Computed properties of BaIrNiSi2 (I-4m2)

The starting structure is a calculated one from the Alexandria database (agm005018668).

Our DFT code relaxed the cell in r2SCAN, with our DFT code's soft PAW datasets, plane waves to 500 eV, Gaussian smearing of 0.1 eV. That geometry also served for the hybrid HSE06 (our DFT code). A copy was also relaxed with PBEsol (our DFT code) and the machine-learned potential MACE-MPA-0.

Computing times, on virtual CPUs of a shared AMD EPYC server
Method | k-points | One run
r2SCAN (our DFT code) | 10×10×10 | 78 s on 1 CPU
r2SCAN (VASP) | 10×10×10 | not given
PBEsol (our DFT code) | 10×10×10 | 54 s on 1 CPU
OFR2 (VASP) | 10×10×10 | not given
r2SCAN+rVV10 (our DFT code) | 10×10×10 | 42 s on 4 CPUs
HSE06 (our DFT code) | 10×10×10 | 98 s on 8 CPUs
MACE-MPA-0 | n/a | under 1 s on 1 CPU
One run is the wall time to compute the 5-atom cell from scratch, at fixed geometry with those k-points, plus any analysis of its bands, orbitals and charges, which differs between methods.

The properties listed below are for a state with no moment on Ni. HSE06 tends to make a metal's bands too wide and its moments too large, so a GGA is often nearer to measurement. The density of states is a broadened average over interpolated bands, and can be 20% or more from the value at the Fermi level itself.

The crystal is tetragonal (I-4m2). Its primitive cell in extended XYZ format, in Å:
5
Lattice="0 3.9677 0 -3.9677 0 0 1.9838 -1.9838 6.3975" pbc="T T T"
Si 0 0 4.415
Si -1.984 1.984 1.982
Ni -1.984 0 3.199
Ba 0 0 0
Ir 0 1.984 3.199

Property | Method and value
Formation energy (eV/atom) | r2SCAN gives −0.685, PBEsol gives −0.652, MACE-MPA-0 gives −0.624
Volume per atom (Å³) | r2SCAN gives 20.14, PBEsol gives 19.29, MACE-MPA-0 gives 20.47
Bulk modulus (GPa) | PBEsol gives 70, MACE-MPA-0 gives 75
Density of states at E_F (states/eV per atom) | r2SCAN gives 0.49, HSE06 gives 0.39, PBEsol gives 0.56
Shear modulus (GPa) | PBEsol gives 34, MACE-MPA-0 gives 35
Debye temperature from elasticity (K) | PBEsol gives 262, MACE-MPA-0 gives 268
Highest phonon at Γ (cm⁻¹) | PBEsol gives 395, MACE-MPA-0 gives 340

It has no band gap in r2SCAN. It has none in HSE06 either.

At 0 K, PBEsol finds no imaginary vibration at the zone centre.